Crystal record: Cd3Cu (Pmm2)

This crystal was derived from Ag3Cu (Pmm2) by replacing Ag by Cd.

Our DFT code relaxed the cell in r2SCAN, with our DFT code's soft PAW datasets, plane waves to 500 eV, Gaussian smearing of 0.1 eV. A copy was also relaxed with the hybrid HSE06 (our DFT code).

Computing times, on virtual CPUs of a shared AMD EPYC server
Method | k-points | One run
r2SCAN (our DFT code) | 14×8×8 | 94 s on 1 CPU
r2SCAN+D4 (our DFT code) | 14×8×8 | 62 s on 1 CPU
HSE06 (our DFT code) | 11×7×7 | 77 s on 6 CPUs
One run is the wall time to compute the 4-atom cell from scratch, at fixed geometry with those k-points, plus any analysis of its bands, orbitals and charges, which differs between methods.

The plasma energy is the unscreened one, from the bands' slopes on the Fermi surface, which was sampled on a fine grid of its own, and not on the k-mesh. It is not the plasmon's energy, which is shifted by transitions between bands. Among metals that have been measured, Drude fits to optical data mostly come within 10% of such values for simple and noble metals. They are up to about 40% lower for transition metals and their compounds, and lower still for strongly correlated ones. The mean over directions is a root mean square. The product ρλ of resistivity and mean free path follows from the Fermi surface alone, which was sampled on a fine grid of its own, and not on the k-mesh. It assumes one mean free path λ for all electrons, and gives neither ρ nor λ by itself. The smaller it is, the less resistivity a thin film's or wire's surfaces add. As a guide to real films it is rough: among metals that have been measured, fits to resistivity against thickness match it for some, and are larger for most, at times tenfold. The mean over directions is a harmonic one. HSE06 tends to make a metal's bands too wide and its moments too large, so a GGA is often nearer to measurement.

The crystal is orthorhombic (Pmm2). Its primitive cell in extended XYZ format, in Å:
4
Lattice="3.0591 0 0 0 4.5849 0 0 0 5.2711" pbc="T T T"
Cu 0 0 5.254
Cd 0 2.292 1.671
Cd 1.53 0 2.677
Cd 1.53 2.292 4.473

Method | Formation energy (eV/atom) | Volume per atom (Å³) | Drude plasma energy (mean over directions), in eV | Resistivity times mean free path, ρλ (mean over directions), in 10⁻¹⁶ Ω m²
r2SCAN | 0.081 | 18.48 | 8.28 | 10.46
HSE06 | 0.025 | 19.00 | n/a | n/a

It has no band gap in r2SCAN. It has none in HSE06 either.

At 0 K, PBEsol in our DFT code finds an imaginary vibration in a supercell of 180 atoms, which may only come from too few k-points, though PBEsol in the program GPAW finds no imaginary vibration at the zone centre. In r2SCAN it is unstable against its elements.